Relaxed structures: PbSnSSe

In PbSnSSe, one Se atom in 9 was replaced by P, Cl or As. All runs used one cell of 36 atoms, in which the atoms and the lattice relaxed.

PbSnSSe (P3m1), relaxed in rev-vdW-DF2 (VASP):
{"group": "P3m1", "cell": {"a": 4.116, "c": 7.629}, "sites": [["Pb", "1c", "2/3", "1/3", 0.507], ["S", "1a", 0, 0, 0.3009], ["Se", "1b", "1/3", "2/3", 0.8095], ["Sn", "1c", "2/3", "1/3", 0.0242]]}

P substituting for Se in PbSnSSe (P3m1), 1 in 9, relaxed in rev-vdW-DF2 (VASP):
{"group": "R3m", "cell": {"a": 12.265, "c": 22.719}, "sites": [["P", "3a", 0, 0, 0.3793], ["Pb", "9b", 0.108, 0.2161, 0.2841], ["Pb", "9b", 0.1095, 0.5548, 0.2782], ["Pb", "9b", 0.1106, 0.2212, 0.9489], ["S", "9b", 0.2186, 0.1093, 0.8776], ["S", "9b", 0.2213, 0.4426, 0.2101], ["S", "9b", 0.2216, 0.1108, 0.2102], ["Se", "3a", 0, 0, 0.0476], ["Se", "3a", 0, 0, 0.7136], ["Se", "18c", 0.0001, 0.3332, 0.3806], ["Sn", "9b", 0.1048, 0.2095, 0.4488], ["Sn", "9b", 0.11, 0.555, 0.7888], ["Sn", "9b", 0.1105, 0.2209, 0.787]]}

Cl substituting for Se in PbSnSSe (P3m1), 1 in 9, relaxed in rev-vdW-DF2 (VASP):
{"group": "R3m", "cell": {"a": 12.318, "c": 22.853}, "sites": [["Cl", "3a", 0, 0, 0.3662], ["Pb", "9b", 0.1045, 0.5522, 0.9555], ["Pb", "9b", 0.1085, 0.5543, 0.6272], ["Pb", "9b", 0.1109, 0.5555, 0.2946], ["S", "9b", 0.2183, 0.4365, 0.201], ["S", "9b", 0.2204, 0.4407, 0.5291], ["S", "9b", 0.2208, 0.1104, 0.1974], ["Se", "3a", 0, 0, 0.0355], ["Se", "3a", 0, 0, 0.7038], ["Se", "18c", 0.0006, 0.3309, 0.3704], ["Sn", "9b", 0.1068, 0.5534, 0.1335], ["Sn", "9b", 0.1087, 0.5544, 0.4638], ["Sn", "9b", 0.1103, 0.2206, 0.1301]]}

As substituting for Se in PbSnSSe (P3m1), 1 in 9, relaxed in rev-vdW-DF2 (VASP):
{"group": "R3m", "cell": {"a": 12.288, "c": 22.754}, "sites": [["As", "3a", 0, 0, 0.378], ["Pb", "9b", 0.1092, 0.2183, 0.2831], ["Pb", "9b", 0.1105, 0.5552, 0.2785], ["Pb", "9b", 0.1107, 0.2214, 0.9487], ["S", "9b", 0.2194, 0.1097, 0.8784], ["S", "9b", 0.2217, 0.1109, 0.2104], ["S", "9b", 0.2221, 0.111, 0.5427], ["Se", "3a", 0, 0, 0.0479], ["Se", "3a", 0, 0, 0.7138], ["Se", "18c", 0.0003, 0.3343, 0.3807], ["Sn", "9b", 0.1073, 0.2145, 0.4501], ["Sn", "9b", 0.1101, 0.555, 0.7883], ["Sn", "9b", 0.1107, 0.2213, 0.7867]]}
